Relaxed structures: SrTaNO2

In SrTaNO2, a fraction x of the Sr atoms was replaced by Ba. Every composition used one cell of 10 atoms with 2 of these sites, and the atoms and the lattice relaxed.

SrTaNO2 (P4mm), relaxed in r2SCAN+D3(BJ)-ATM:
{"group": "P4mm", "cell": {"a": 3.97, "c": 4.241}, "sites": [["N", "1a", 0, 0, 0.9403], ["O", "2c", 0, 0.5, 0.4365], ["Sr", "1b", 0.5, 0.5, 0.0054], ["Ta", "1a", 0, 0, 0.5026]]}

BaSrTa2N2O4 (I4mm), relaxed in PBEsol:
{"group": "I4mm", "cell": {"a": 5.67, "c": 8.447}, "sites": [["Ba", "2a", 0, 0, 0.9908], ["N", "4b", 0, 0.5, 0.4712], ["O", "8c", 0.2474, 0.2474, 0.7216], ["Sr", "2a", 0, 0, 0.5034], ["Ta", "4b", 0, 0.5, 0.2492]]}

BaSrTa2N2O4 (I4mm), relaxed in r2SCAN+D3(BJ)-ATM:
{"group": "I4mm", "cell": {"a": 5.677, "c": 8.535}, "sites": [["Ba", "2a", 0, 0, 0.9919], ["N", "4b", 0, 0.5, 0.4685], ["O", "8c", 0.2474, 0.2474, 0.7212], ["Sr", "2a", 0, 0, 0.5048], ["Ta", "4b", 0, 0.5, 0.2514]]}

BaTaNO2 (P4mm), relaxed in r2SCAN:
{"group": "P4mm", "cell": {"a": 4.056, "c": 4.334}, "sites": [["Ba", "1a", 0, 0, 0.9881], ["N", "1b", 0.5, 0.5, 0.931], ["O", "2c", 0, 0.5, 0.4482], ["Ta", "1b", 0.5, 0.5, 0.5058]]}

BaTaNO2 (P4mm), relaxed in r2SCAN+D3(BJ)-ATM:
{"group": "P4mm", "cell": {"a": 4.054, "c": 4.297}, "sites": [["Ba", "1a", 0, 0, 0.9858], ["N", "1b", 0.5, 0.5, 0.934], ["O", "2c", 0, 0.5, 0.4488], ["Ta", "1b", 0.5, 0.5, 0.504]]}
